Relaxed structures: V6Mo2Mn

Films of V6Mo2Mn with (010) faces were cut to different thicknesses. Each has the bulk's composition, and bare surfaces. Indices refer to the conventional cell of the ordered crystal (C2/m). The in-plane lattice was held at the bulk's, and all atoms relaxed.

V6Mo2Mn (C2/m), relaxed in r2SCAN+rVV10:
{"group": "C2/m", "cell": {"a": 8.77, "b": 4.304, "c": 7.672, "beta": 124.45}, "sites": [["Mn", "2a", 0, 0, 0], ["Mo", "4i", 0.1666, 0.5, 0.2228], ["V", "4i", 0.004, 0, 0.6742], ["V", "4i", 0.1628, 0.5, 0.5511], ["V", "4i", 0.1718, 0.5, 0.8927]]}

The (010) surface of V6Mo2Mn (C2/m), 4.3 Å film, relaxed in r2SCAN:
18
Lattice="7.7432 -0.0214 0 -2.6827 7.2064 0 0 0 15.1305" pbc="T T F"
Mo 6.253 0.401 6.453
Mo -1.192 6.784 6.453
V 3.359 1.276 6.581
V 0.629 2.055 6.558
V 5.413 2.814 6.639
V -0.353 4.371 6.639
V 4.432 5.13 6.558
V 1.702 5.909 6.581
Mn 2.53 3.592 6.816
Mn 0 0 8.314
V 4.86 0.757 8.491
V -0.828 2.317 8.55
V 5.889 4.868 8.55
V 0.2 6.428 8.491
V 1.901 1.538 8.572
V 3.159 5.647 8.572
Mo 4.021 3.17 8.677
Mo 1.04 4.015 8.677

The (010) surface of V6Mo2Mn (C2/m), 4.3 Å film, relaxed in PBEsol:
18
Lattice="7.6911 0.0001 0 -2.6447 7.1858 0 0 0 15.1305" pbc="T T F"
Mo 6.213 0.413 6.474
Mo -1.166 6.773 6.474
V 3.35 1.281 6.601
V 0.627 2.054 6.574
V 4.42 5.132 6.574
V 1.697 5.905 6.601
V 5.389 2.817 6.651
V -0.343 4.369 6.651
Mn 2.523 3.593 6.822
Mn 0 0 8.309
V 4.825 0.776 8.48
V -0.827 2.312 8.53
V 5.873 4.874 8.53
V 0.221 6.41 8.48
V 1.896 1.539 8.557
V 3.15 5.647 8.557
Mo 4.001 3.18 8.656
Mo 1.045 4.005 8.656

The (010) surface of V6Mo2Mn (C2/m), 4.3 Å film, relaxed in r2SCAN+rVV10:
18
Lattice="7.7235 -0.0203 0 -2.6749 7.1909 0 0 0 15.1305" pbc="T T F"
Mo 6.238 0.401 6.45
Mo -1.19 6.77 6.45
V 3.351 1.274 6.578
V 0.626 2.05 6.555
V 5.4 2.808 6.635
V -0.351 4.363 6.635
V 4.423 5.12 6.555
V 1.697 5.896 6.578
Mn 2.524 3.585 6.812
Mn 0 0 8.319
V 4.848 0.757 8.496
V 0.201 6.414 8.496
V 1.899 1.535 8.575
V -0.827 2.311 8.552
V 5.876 4.86 8.552
V 3.15 5.636 8.575
Mo 4.01 3.164 8.68
Mo 1.039 4.006 8.68

The (010) surface of V6Mo2Mn (C2/m), 6.4 Å film, relaxed in r2SCAN:
27
Lattice="7.7432 -0.0214 0 -2.6827 7.2064 0 0 0 17.261" pbc="T T F"
Mo 6.273 0.404 6.43
Mo -1.213 6.781 6.43
V 3.356 1.213 6.519
V 0.571 1.922 6.547
V 5.444 2.791 6.548
V -0.384 4.394 6.548
V 4.49 5.263 6.547
V 1.705 5.972 6.519
Mn 2.53 3.592 6.7
Mn 0 0 8.63
V 4.843 0.776 8.63
V 1.939 1.504 8.63
V 6.868 2.31 8.63
Mo 3.982 3.197 8.63
Mo 1.078 3.988 8.63
V -1.807 4.875 8.63
V 3.121 5.681 8.63
V 0.218 6.409 8.63
Mn 2.53 3.592 10.561
V 3.356 1.213 10.742
V 0.571 1.922 10.714
V 5.444 2.791 10.713
V -0.384 4.394 10.713
V 4.49 5.263 10.714
V 1.705 5.972 10.742
Mo 6.273 0.404 10.831
Mo -1.213 6.781 10.831

The (010) surface of V6Mo2Mn (C2/m), 6.4 Å film, relaxed in PBEsol:
27
Lattice="7.6911 0.0001 0 -2.6447 7.1858 0 0 0 17.261" pbc="T T F"
Mo 6.234 0.42 6.451
V 3.341 1.215 6.545
V 1.705 5.97 6.545
Mo -1.188 6.766 6.451
V 0.565 1.916 6.572
V 5.413 2.797 6.574
V -0.366 4.388 6.574
V 4.482 5.27 6.572
Mn 2.523 3.593 6.724
Mn 0 0 8.63
V 4.815 0.785 8.63
V 1.936 1.509 8.63
V 6.82 2.327 8.63
Mo 3.967 3.201 8.63
Mo 1.079 3.985 8.63
V -1.773 4.859 8.63
V 3.11 5.677 8.63
V 0.231 6.4 8.63
Mn 2.523 3.593 10.537
V 3.341 1.215 10.716
V 0.565 1.916 10.689
V 5.413 2.797 10.687
V -0.366 4.388 10.687
V 4.482 5.27 10.689
V 1.705 5.97 10.716
Mo 6.234 0.42 10.81
Mo -1.188 6.766 10.81

The (010) surface of V6Mo2Mn (C2/m), 6.4 Å film, relaxed in r2SCAN+rVV10:
27
Lattice="7.7235 -0.0203 0 -2.6749 7.1909 0 0 0 17.261" pbc="T T F"
Mo 6.258 0.406 6.431
Mo -1.209 6.765 6.431
V 3.349 1.211 6.523
V 0.571 1.92 6.547
V 5.429 2.787 6.548
V -0.381 4.384 6.548
V 4.478 5.251 6.547
V 1.7 5.96 6.523
Mn 2.524 3.585 6.7
Mn 0 0 8.63
V 4.832 0.775 8.63
V 1.935 1.502 8.63
V 6.85 2.307 8.63
Mo 3.973 3.191 8.63
Mo 1.075 3.98 8.63
V -1.801 4.863 8.63
V 3.114 5.669 8.63
V 0.217 6.396 8.63
Mn 2.524 3.585 10.561
V 3.349 1.211 10.738
V 0.571 1.92 10.714
V 5.429 2.787 10.713
V -0.381 4.384 10.713
V 4.478 5.251 10.714
V 1.7 5.96 10.738
Mo 6.258 0.406 10.83
Mo -1.209 6.765 10.83

The (010) surface of V6Mo2Mn (C2/m), 8.5 Å film, relaxed in r2SCAN:
36
Lattice="7.7432 -0.0214 0 -2.6827 7.2064 0 0 0 19.3915" pbc="T T F"
Mo 6.28 0.396 6.457
V 3.372 1.233 6.524
V 0.592 1.948 6.544
V 4.468 5.236 6.544
V 1.688 5.952 6.524
Mo -1.219 6.789 6.457
V 5.448 2.782 6.551
V -0.387 4.403 6.551
Mn 2.53 3.592 6.661
Mn 0 0 8.611
V 4.848 0.781 8.602
V 1.952 1.548 8.626
V -0.864 2.361 8.615
Mo 3.978 3.187 8.614
Mo 1.082 3.998 8.614
V 5.924 4.824 8.615
V 3.109 5.637 8.626
V 0.212 6.404 8.602
Mo 6.295 0.384 10.777
V 3.394 1.232 10.777
V 0.579 2.044 10.765
V 5.425 2.79 10.789
Mn 2.53 3.592 10.781
V -0.365 4.395 10.789
V 4.482 5.141 10.765
V 1.666 5.953 10.777
Mo -1.235 6.8 10.777
Mn 0 0 12.731
V 4.826 0.79 12.841
V 1.938 1.644 12.847
V 3.122 5.541 12.847
V 0.235 6.395 12.841
V -0.842 2.359 12.868
Mo 3.994 3.175 12.934
Mo 1.067 4.01 12.934
V 5.902 4.826 12.868

The (010) surface of V6Mo2Mn (C2/m), 8.5 Å film, relaxed in PBEsol:
36
Lattice="7.6911 0.0001 0 -2.6447 7.1858 0 0 0 19.3915" pbc="T T F"
Mo 6.242 0.415 6.495
Mo -1.196 6.771 6.495
V 3.358 1.234 6.562
V 0.588 1.943 6.584
V 5.409 2.794 6.587
V -0.363 4.392 6.587
V 4.458 5.242 6.584
V 1.688 5.952 6.562
Mn 2.523 3.593 6.701
Mn 0 0 8.62
V 4.82 0.791 8.613
V 1.949 1.555 8.636
V -0.857 2.359 8.623
Mo 3.962 3.191 8.627
Mo 1.084 3.995 8.627
V 5.903 4.827 8.623
V 3.097 5.631 8.636
V 0.226 6.395 8.613
Mo 6.252 0.402 10.764
V 3.38 1.234 10.769
V 0.574 2.038 10.755
V 5.394 2.802 10.778
Mn 2.523 3.593 10.771
V -0.347 4.384 10.778
V 4.472 5.148 10.755
V 1.666 5.952 10.769
Mo -1.206 6.784 10.764
Mn 0 0 12.69
V 4.805 0.799 12.805
V 1.935 1.65 12.807
V -0.835 2.359 12.829
V 5.882 4.827 12.829
V 3.112 5.536 12.807
V 0.242 6.387 12.805
Mo 3.972 3.178 12.896
Mo 1.074 4.008 12.896

The (010) surface of V6Mo2Mn (C2/m), 8.5 Å film, relaxed in r2SCAN+rVV10:
36
Lattice="7.7235 -0.0203 0 -2.6749 7.1909 0 0 0 19.3915" pbc="T T F"
Mo 6.264 0.396 6.46
V 3.366 1.233 6.527
V 0.592 1.947 6.546
V 4.456 5.224 6.546
V 1.683 5.938 6.527
Mo -1.216 6.774 6.46
V 5.433 2.777 6.553
V -0.385 4.394 6.553
Mn 2.524 3.585 6.663
Mn 0 0 8.611
V 4.836 0.78 8.604
V 1.947 1.546 8.629
V -0.862 2.356 8.617
Mo 3.968 3.181 8.619
Mo 1.08 3.99 8.619
V 5.91 4.814 8.617
V 3.101 5.624 8.629
V 0.212 6.391 8.604
Mo 6.279 0.384 10.773
V 3.386 1.229 10.774
V 0.577 2.039 10.763
V 5.412 2.785 10.787
Mn 2.524 3.585 10.781
V -0.363 4.386 10.787
V 4.472 5.132 10.763
V 1.663 5.942 10.774
Mo -1.231 6.786 10.773
Mn 0 0 12.729
V 4.814 0.788 12.839
V 1.932 1.638 12.845
V 3.116 5.532 12.845
V 0.234 6.383 12.839
V -0.841 2.352 12.865
Mo 3.984 3.169 12.932
Mo 1.065 4.002 12.932
V 5.89 4.818 12.865
